Relaxed structures: TiV2Ru

In TiV2Ru at 9 GPa, every V atom was replaced by Nb, Mo or Ta. Each began in the structure of TiV2Ru, and the atoms and the lattice relaxed at 9 GPa within its symmetry.

TiV2Ru (F-43m), at 9 GPa, relaxed in N12 (VASP):
{"group": "F-43m", "cell": {"a": 5.929}, "sites": [["Ru", "4d", 0.25, 0.25, 0.75], ["Ti", "4a", 0, 0, 0], ["V", "4b", 0, 0, 0.5], ["V", "4c", 0.25, 0.25, 0.25]]}

TiV2Ru (F-43m), at 9 GPa, relaxed in MS2 (VASP):
{"group": "F-43m", "cell": {"a": 5.963}, "sites": [["Ru", "4d", 0.25, 0.25, 0.75], ["Ti", "4a", 0, 0, 0], ["V", "4b", 0, 0, 0.5], ["V", "4c", 0.25, 0.25, 0.25]]}

TiNb2Ru (F-43m), at 9 GPa, relaxed in r2SCAN (our DFT code):
{"group": "F-43m", "cell": {"a": 6.277}, "sites": [["Nb", "4b", 0, 0, 0.5], ["Nb", "4c", 0.25, 0.25, 0.25], ["Ru", "4d", 0.25, 0.25, 0.75], ["Ti", "4a", 0, 0, 0]]}

TiNb2Ru (F-43m), at 9 GPa, relaxed in PBEsol (our DFT code):
{"group": "F-43m", "cell": {"a": 6.231}, "sites": [["Nb", "4b", 0, 0, 0.5], ["Nb", "4c", 0.25, 0.25, 0.25], ["Ru", "4d", 0.25, 0.25, 0.75], ["Ti", "4a", 0, 0, 0]]}

TiNb2Ru (F-43m), at 9 GPa, relaxed in N12 (VASP):
{"group": "F-43m", "cell": {"a": 6.246}, "sites": [["Nb", "4b", 0, 0, 0.5], ["Nb", "4c", 0.25, 0.25, 0.25], ["Ru", "4d", 0.25, 0.25, 0.75], ["Ti", "4a", 0, 0, 0]]}

TiNb2Ru (F-43m), at 9 GPa, relaxed in MS2 (VASP):
{"group": "F-43m", "cell": {"a": 6.262}, "sites": [["Nb", "4b", 0, 0, 0.5], ["Nb", "4c", 0.25, 0.25, 0.25], ["Ru", "4d", 0.25, 0.25, 0.75], ["Ti", "4a", 0, 0, 0]]}

TiNb2Ru (F-43m), at 9 GPa, relaxed in HSE06 (our DFT code):
{"group": "F-43m", "cell": {"a": 6.252}, "sites": [["Nb", "4b", 0, 0, 0.5], ["Nb", "4c", 0.25, 0.25, 0.25], ["Ru", "4d", 0.25, 0.25, 0.75], ["Ti", "4a", 0, 0, 0]]}

TiMo2Ru (F-43m), at 9 GPa, relaxed in r2SCAN (our DFT code):
{"group": "F-43m", "cell": {"a": 6.149}, "sites": [["Mo", "4b", 0, 0, 0.5], ["Mo", "4c", 0.25, 0.25, 0.25], ["Ru", "4d", 0.25, 0.25, 0.75], ["Ti", "4a", 0, 0, 0]]}

TiMo2Ru (F-43m), at 9 GPa, relaxed in PBEsol (our DFT code):
{"group": "F-43m", "cell": {"a": 6.11}, "sites": [["Mo", "4b", 0, 0, 0.5], ["Mo", "4c", 0.25, 0.25, 0.25], ["Ru", "4d", 0.25, 0.25, 0.75], ["Ti", "4a", 0, 0, 0]]}

TiMo2Ru (F-43m), at 9 GPa, relaxed in N12 (VASP):
{"group": "F-43m", "cell": {"a": 6.122}, "sites": [["Mo", "4b", 0, 0, 0.5], ["Mo", "4c", 0.25, 0.25, 0.25], ["Ru", "4d", 0.25, 0.25, 0.75], ["Ti", "4a", 0, 0, 0]]}

TiMo2Ru (F-43m), at 9 GPa, relaxed in MS2 (VASP):
{"group": "F-43m", "cell": {"a": 6.145}, "sites": [["Mo", "4b", 0, 0, 0.5], ["Mo", "4c", 0.25, 0.25, 0.25], ["Ru", "4d", 0.25, 0.25, 0.75], ["Ti", "4a", 0, 0, 0]]}

TiMo2Ru (F-43m), at 9 GPa, relaxed in HSE06 (our DFT code):
{"group": "F-43m", "cell": {"a": 6.124}, "sites": [["Mo", "4b", 0, 0, 0.5], ["Mo", "4c", 0.25, 0.25, 0.25], ["Ru", "4d", 0.25, 0.25, 0.75], ["Ti", "4a", 0, 0, 0]]}

TiTa2Ru (F-43m), at 9 GPa, relaxed in r2SCAN (our DFT code):
{"group": "F-43m", "cell": {"a": 6.288}, "sites": [["Ru", "4d", 0.25, 0.25, 0.75], ["Ta", "4b", 0, 0, 0.5], ["Ta", "4c", 0.25, 0.25, 0.25], ["Ti", "4a", 0, 0, 0]]}

TiTa2Ru (F-43m), at 9 GPa, relaxed in PBEsol (our DFT code):
{"group": "F-43m", "cell": {"a": 6.249}, "sites": [["Ru", "4d", 0.25, 0.25, 0.75], ["Ta", "4b", 0, 0, 0.5], ["Ta", "4c", 0.25, 0.25, 0.25], ["Ti", "4a", 0, 0, 0]]}

TiTa2Ru (F-43m), at 9 GPa, relaxed in N12 (VASP):
{"group": "F-43m", "cell": {"a": 6.256}, "sites": [["Ru", "4d", 0.25, 0.25, 0.75], ["Ta", "4b", 0, 0, 0.5], ["Ta", "4c", 0.25, 0.25, 0.25], ["Ti", "4a", 0, 0, 0]]}

TiTa2Ru (F-43m), at 9 GPa, relaxed in AM05 (VASP):
{"group": "F-43m", "cell": {"a": 6.241}, "sites": [["Ru", "4d", 0.25, 0.25, 0.75], ["Ta", "4b", 0, 0, 0.5], ["Ta", "4c", 0.25, 0.25, 0.25], ["Ti", "4a", 0, 0, 0]]}

TiTa2Ru (F-43m), at 9 GPa, relaxed in MS2 (VASP):
{"group": "F-43m", "cell": {"a": 6.264}, "sites": [["Ru", "4d", 0.25, 0.25, 0.75], ["Ta", "4b", 0, 0, 0.5], ["Ta", "4c", 0.25, 0.25, 0.25], ["Ti", "4a", 0, 0, 0]]}

TiTa2Ru (F-43m), at 9 GPa, relaxed in HSE06 (our DFT code):
{"group": "F-43m", "cell": {"a": 6.276}, "sites": [["Ru", "4d", 0.25, 0.25, 0.75], ["Ta", "4b", 0, 0, 0.5], ["Ta", "4c", 0.25, 0.25, 0.25], ["Ti", "4a", 0, 0, 0]]}
